Trigonal CdBe4S3Se2 from first principles

CdBe4S3Se2 was built from CdZn4S3Se2 (R3m; itself made from ZnS by substitution) by replacing Zn by Be.

How was it computed?
Structure relaxed by r2SCAN in the program VASP. Relaxed separately: PBEsol (VASP).

Computing times, on virtual CPUs of a shared Intel Xeon server
Method | k-points | One run
r2SCAN (VASP) | 7×7×7 | 4.9 min on 2 CPUs
PBEsol (VASP) | 7×7×7 | 96 s on 1 CPU
r2SCAN+D4 (VASP) | 7×7×7 | 4.2 min on 6 CPUs
One run is the wall time to compute the 10-atom cell from scratch, at fixed geometry with those k-points, plus any analysis of its bands, orbitals and charges, which differs between methods.

The formation energy's elemental references include the S8 molecule.

Where are the atoms?
The crystal is trigonal, R3m (No. 160, hexagonal axes), with a = 3.643 Å, c = 45.807 Å. Its sites are S 3a (0, 0, 0.0841), 3a (0, 0, 0.2096), 3a (0, 0, 0.9589); Be 3a (0, 0, 0.7363), 3a (0, 0, 0.1297), 3a (0, 0, 0.5288), 3a (0, 0, 0.0041); Se 3a (0, 0, 0.6876), 3a (0, 0, 0.4800); Cd 3a (0, 0, 0.2644). Cd has 4 S at 2.46 to 2.51 Å.

What does the calculation predict?
Property | Method and value
Band gap (eV) | r2SCAN gives 2.54, PBEsol gives 2.06
Formation energy (eV/atom) | r2SCAN gives −0.940, PBEsol gives −0.804
Volume per atom (Å³) | r2SCAN gives 17.55, PBEsol gives 17.18
Mean static permittivity | PBEsol gives 8.3
Harmonic-mean electron mass (m_e) | r2SCAN gives 0.504, PBEsol gives 0.417
Harmonic-mean hole mass (m_e) | r2SCAN gives 0.69, PBEsol gives 0.64
Mean electronic permittivity | PBEsol gives 5.97
Highest TO phonon at Γ (cm⁻¹) | PBEsol gives 636

In r2SCAN the gap is direct; the valence edge is mainly S p and Se p.

What is known of its stability?
At 0 K, PBEsol finds no imaginary vibration at the zone centre.